Relaxed structures: Ba2Zr6BCl17

Biaxial strain was applied to Ba2Zr6BCl17 in the (110) plane. Positive strain is tensile. The atoms and the rest of the lattice relaxed, so that the only stress is the imposed one.

Ba2Zr6BCl17 (I4/m), relaxed in PBEsol (GPAW):
{"group": "I4/m", "cell": {"a": 11.449, "c": 9.848}, "sites": [["B", "2a", 0, 0, 0], ["Ba", "4d", 0, 0.5, 0.25], ["Cl", "2b", 0, 0, 0.5], ["Cl", "8h", 0.0916, 0.3655, 0.5], ["Cl", "8h", 0.1334, 0.2814, 0], ["Cl", "16i", 0.0728, 0.7906, 0.255], ["Zr", "4e", 0, 0, 0.2342], ["Zr", "8h", 0.0667, 0.8123, 0]]}

Ba2Zr6BCl17 (I4/m), -2.4% biaxial strain in the (110) plane, relaxed in PBEsol (GPAW):
{"group": "C2/m", "cell": {"a": 15.797, "b": 9.61, "c": 11.369, "beta": 133.88}, "sites": [["B", "2a", 0, 0, 0], ["Ba", "4h", 0, 0.247, 0.5], ["Cl", "2b", 0, 0.5, 0], ["Cl", "4i", 0.096, 0.5, 0.4563], ["Cl", "4i", 0.1213, 0, 0.4077], ["Cl", "4i", 0.1455, 0, 0.7342], ["Cl", "4i", 0.2122, 0.5, 0.8417], ["Cl", "8j", 0.0822, 0.2598, 0.8724], ["Cl", "8j", 0.2056, 0.26, 0.2845], ["Zr", "4g", 0, 0.2371, 0], ["Zr", "4i", 0.0756, 0, 0.8873], ["Zr", "4i", 0.185, 0, 0.2551]]}

Ba2Zr6BCl17 (I4/m), -1.2% biaxial strain in the (110) plane, relaxed in PBEsol (GPAW):
{"group": "C2/m", "cell": {"a": 15.992, "b": 9.728, "c": 11.401, "beta": 134.4}, "sites": [["B", "2a", 0, 0, 0], ["Ba", "4h", 0, 0.2485, 0.5], ["Cl", "2b", 0, 0.5, 0], ["Cl", "4i", 0.0939, 0.5, 0.4569], ["Cl", "4i", 0.1272, 0, 0.4111], ["Cl", "4i", 0.1401, 0, 0.7298], ["Cl", "4i", 0.2154, 0.5, 0.8472], ["Cl", "8j", 0.0776, 0.2574, 0.8678], ["Cl", "8j", 0.2075, 0.2575, 0.2831], ["Zr", "4g", 0, 0.2357, 0], ["Zr", "4i", 0.0712, 0, 0.8831], ["Zr", "4i", 0.1863, 0, 0.2546]]}

Ba2Zr6BCl17 (I4/m), +1.2% biaxial strain in the (110) plane, relaxed in PBEsol (GPAW):
{"group": "C2/m", "cell": {"a": 16.07, "b": 9.965, "c": 11.451, "beta": 134.34}, "sites": [["B", "2a", 0, 0, 0], ["Ba", "4h", 0, 0.2488, 0.5], ["Cl", "2b", 0, 0.5, 0], ["Cl", "4i", 0.0937, 0.5, 0.4638], ["Cl", "4i", 0.1326, 0, 0.7215], ["Cl", "4i", 0.1338, 0, 0.4129], ["Cl", "4i", 0.2203, 0.5, 0.8592], ["Cl", "8j", 0.0711, 0.2525, 0.8599], ["Cl", "8j", 0.2088, 0.2525, 0.2775], ["Zr", "4g", 0, 0.2326, 0], ["Zr", "4i", 0.066, 0, 0.8769], ["Zr", "4i", 0.1872, 0, 0.2502]]}

Ba2Zr6BCl17 (I4/m), +2.4% biaxial strain in the (110) plane, relaxed in PBEsol (GPAW):
{"group": "C2/m", "cell": {"a": 15.946, "b": 10.083, "c": 11.441, "beta": 133.59}, "sites": [["B", "2a", 0, 0, 0], ["Ba", "4h", 0, 0.2477, 0.5], ["Cl", "2b", 0, 0.5, 0], ["Cl", "4i", 0.0963, 0.5, 0.4711], ["Cl", "4i", 0.1308, 0, 0.7166], ["Cl", "4i", 0.1341, 0, 0.4107], ["Cl", "4i", 0.2223, 0.5, 0.8672], ["Cl", "8j", 0.0695, 0.25, 0.8563], ["Cl", "8j", 0.208, 0.25, 0.2723], ["Zr", "4g", 0, 0.2307, 0], ["Zr", "4i", 0.0652, 0, 0.8745], ["Zr", "4i", 0.1865, 0, 0.2456]]}

Ba2Zr6BCl17 (I4/m), +2.4% biaxial strain in the (110) plane, other dimensions held, relaxed in PBEsol (GPAW):
{"group": "C2/m", "cell": {"a": 16.186, "b": 10.083, "c": 11.583, "beta": 134.32}, "sites": [["B", "2a", 0, 0, 0], ["Ba", "4h", 0, 0.2485, 0.5], ["Cl", "2b", 0, 0.5, 0], ["Cl", "4i", 0.095, 0.5, 0.4718], ["Cl", "4i", 0.1266, 0, 0.7168], ["Cl", "4i", 0.1376, 0, 0.4107], ["Cl", "4i", 0.2246, 0.5, 0.8679], ["Cl", "8j", 0.0664, 0.2501, 0.8557], ["Cl", "8j", 0.2088, 0.2501, 0.2717], ["Zr", "4g", 0, 0.2308, 0], ["Zr", "4i", 0.0624, 0, 0.8739], ["Zr", "4i", 0.1869, 0, 0.2453]]}
